Relaxed structures: Ti6GaSn2

In Ti6GaSn2, every Ga atom was replaced by Si, Zn or In. Each began in the structure of Ti6GaSn2, and the atoms and the lattice relaxed within its symmetry.

Ti6GaSn2 (P-62m), relaxed in r2SCAN (our DFT code):
{"group": "P-62m", "cell": {"a": 7.264, "c": 3.575}, "sites": [["Ga", "1a", 0, 0, 0], ["Sn", "2d", "1/3", "2/3", 0.5], ["Ti", "3f", 0, 0.3897, 0], ["Ti", "3g", 0, 0.7533, 0.5]]}

Ti6GaSn2 (P-62m), relaxed in PBEsol (our DFT code):
{"group": "P-62m", "cell": {"a": 7.222, "c": 3.528}, "sites": [["Ga", "1a", 0, 0, 0], ["Sn", "2d", "1/3", "2/3", 0.5], ["Ti", "3f", 0, 0.3884, 0], ["Ti", "3g", 0, 0.7517, 0.5]]}

Ti6GaSn2 (P-62m), relaxed in AM05 (VASP):
{"group": "P-62m", "cell": {"a": 7.239, "c": 3.513}, "sites": [["Ga", "1a", 0, 0, 0], ["Sn", "2d", "1/3", "2/3", 0.5], ["Ti", "3f", 0, 0.3879, 0], ["Ti", "3g", 0, 0.751, 0.5]]}

Ti6GaSn2 (P-62m), relaxed in OFR2 (VASP):
{"group": "P-62m", "cell": {"a": 7.226, "c": 3.551}, "sites": [["Ga", "1a", 0, 0, 0], ["Sn", "2d", "1/3", "2/3", 0.5], ["Ti", "3f", 0, 0.3893, 0], ["Ti", "3g", 0, 0.7524, 0.5]]}

Ti6GaSn2 (P-62m), relaxed in r2SCAN+SOC (our DFT code):
{"group": "P-62m", "cell": {"a": 7.262, "c": 3.574}, "sites": [["Ga", "1a", 0, 0, 0], ["Sn", "2d", "1/3", "2/3", 0.5], ["Ti", "3f", 0, 0.3897, 0], ["Ti", "3g", 0, 0.7531, 0.5]]}

Ti6GaSn2 (P-62m), relaxed in HSE06 (our DFT code):
{"group": "P-62m", "cell": {"a": 7.225, "c": 3.573}, "sites": [["Ga", "1a", 0, 0, 0], ["Sn", "2d", "1/3", "2/3", 0.5], ["Ti", "3f", 0, 0.3912, 0], ["Ti", "3g", 0, 0.7545, 0.5]]}

Ti6GaSn2 (P-62m), relaxed in HSE12s (our DFT code):
{"group": "P-62m", "cell": {"a": 7.212, "c": 3.576}, "sites": [["Ga", "1a", 0, 0, 0], ["Sn", "2d", "1/3", "2/3", 0.5], ["Ti", "3f", 0, 0.3917, 0], ["Ti", "3g", 0, 0.7542, 0.5]]}

Ti6GaSn2 (P-62m), relaxed in LDA (CP2K):
{"group": "P-62m", "cell": {"a": 7.141, "c": 3.507}, "sites": [["Ga", "1a", 0, 0, 0], ["Sn", "2d", "1/3", "2/3", 0.5], ["Ti", "3f", 0, 0.3882, 0], ["Ti", "3g", 0, 0.7517, 0.5]]}

Ti6SiSn2 (P-62m), relaxed in PBEsol (our DFT code):
{"group": "P-62m", "cell": {"a": 7.137, "c": 3.56}, "sites": [["Si", "1a", 0, 0, 0], ["Sn", "2d", "1/3", "2/3", 0.5], ["Ti", "3f", 0, 0.3802, 0], ["Ti", "3g", 0, 0.7587, 0.5]]}

Ti6SiSn2 (P-62m), relaxed in r2SCAN+SOC (our DFT code):
{"group": "P-62m", "cell": {"a": 7.172, "c": 3.61}, "sites": [["Si", "1a", 0, 0, 0], ["Sn", "2d", "1/3", "2/3", 0.5], ["Ti", "3f", 0, 0.3808, 0], ["Ti", "3g", 0, 0.7606, 0.5]]}

Ti6SiSn2 (P-62m), relaxed in HSE06 (our DFT code):
{"group": "P-62m", "cell": {"a": 7.12, "c": 3.624}, "sites": [["Si", "1a", 0, 0, 0], ["Sn", "2d", "1/3", "2/3", 0.5], ["Ti", "3f", 0, 0.3801, 0], ["Ti", "3g", 0, 0.763, 0.5]]}

Ti6SiSn2 (P-62m), relaxed in HSE12s (our DFT code):
{"group": "P-62m", "cell": {"a": 7.102, "c": 3.632}, "sites": [["Si", "1a", 0, 0, 0], ["Sn", "2d", "1/3", "2/3", 0.5], ["Ti", "3f", 0, 0.3802, 0], ["Ti", "3g", 0, 0.7636, 0.5]]}

Ti6ZnSn2 (P-62m), relaxed in PBEsol (our DFT code):
{"group": "P-62m", "cell": {"a": 7.268, "c": 3.464}, "sites": [["Sn", "2d", "1/3", "2/3", 0.5], ["Ti", "3f", 0, 0.3884, 0], ["Ti", "3g", 0, 0.7503, 0.5], ["Zn", "1a", 0, 0, 0]]}

Ti6ZnSn2 (P-62m), relaxed in r2SCAN+SOC (our DFT code):
{"group": "P-62m", "cell": {"a": 7.303, "c": 3.516}, "sites": [["Sn", "2d", "1/3", "2/3", 0.5], ["Ti", "3f", 0, 0.3902, 0], ["Ti", "3g", 0, 0.7522, 0.5], ["Zn", "1a", 0, 0, 0]]}

Ti6ZnSn2 (P-62m), relaxed in HSE06 (our DFT code):
{"group": "P-62m", "cell": {"a": 7.266, "c": 3.52}, "sites": [["Sn", "2d", "1/3", "2/3", 0.5], ["Ti", "3f", 0, 0.3915, 0], ["Ti", "3g", 0, 0.7521, 0.5], ["Zn", "1a", 0, 0, 0]]}

Ti6ZnSn2 (P-62m), relaxed in HSE12s (our DFT code):
{"group": "P-62m", "cell": {"a": 7.261, "c": 3.518}, "sites": [["Sn", "2d", "1/3", "2/3", 0.5], ["Ti", "3f", 0, 0.3923, 0], ["Ti", "3g", 0, 0.7517, 0.5], ["Zn", "1a", 0, 0, 0]]}

Ti6InSn2 (P-62m), relaxed in PBEsol (our DFT code):
{"group": "P-62m", "cell": {"a": 7.434, "c": 3.479}, "sites": [["In", "1a", 0, 0, 0], ["Sn", "2d", "1/3", "2/3", 0.5], ["Ti", "3f", 0, 0.3959, 0], ["Ti", "3g", 0, 0.7265, 0.5]]}

Ti6InSn2 (P-62m), relaxed in AM05 (VASP):
{"group": "P-62m", "cell": {"a": 7.458, "c": 3.456}, "sites": [["In", "1a", 0, 0, 0], ["Sn", "2d", "1/3", "2/3", 0.5], ["Ti", "3f", 0, 0.3948, 0], ["Ti", "3g", 0, 0.7255, 0.5]]}

Ti6InSn2 (P-62m), relaxed in OFR2 (VASP):
{"group": "P-62m", "cell": {"a": 7.436, "c": 3.507}, "sites": [["In", "1a", 0, 0, 0], ["Sn", "2d", "1/3", "2/3", 0.5], ["Ti", "3f", 0, 0.3966, 0], ["Ti", "3g", 0, 0.7278, 0.5]]}

Ti6InSn2 (P-62m), relaxed in r2SCAN+SOC (our DFT code):
{"group": "P-62m", "cell": {"a": 7.466, "c": 3.537}, "sites": [["In", "1a", 0, 0, 0], ["Sn", "2d", "1/3", "2/3", 0.5], ["Ti", "3f", 0, 0.3975, 0], ["Ti", "3g", 0, 0.7285, 0.5]]}

Ti6InSn2 (P-62m), relaxed in HSE06 (our DFT code):
{"group": "P-62m", "cell": {"a": 7.429, "c": 3.53}, "sites": [["In", "1a", 0, 0, 0], ["Sn", "2d", "1/3", "2/3", 0.5], ["Ti", "3f", 0, 0.3986, 0], ["Ti", "3g", 0, 0.7284, 0.5]]}

Ti6InSn2 (P-62m), relaxed in HSE12s (our DFT code):
{"group": "P-62m", "cell": {"a": 7.417, "c": 3.535}, "sites": [["In", "1a", 0, 0, 0], ["Sn", "2d", "1/3", "2/3", 0.5], ["Ti", "3f", 0, 0.3993, 0], ["Ti", "3g", 0, 0.7286, 0.5]]}

Ti6InSn2 (P-62m), relaxed in LDA (CP2K):
{"group": "P-62m", "cell": {"a": 7.336, "c": 3.475}, "sites": [["In", "1a", 0, 0, 0], ["Sn", "2d", "1/3", "2/3", 0.5], ["Ti", "3f", 0, 0.3973, 0], ["Ti", "3g", 0, 0.7278, 0.5]]}
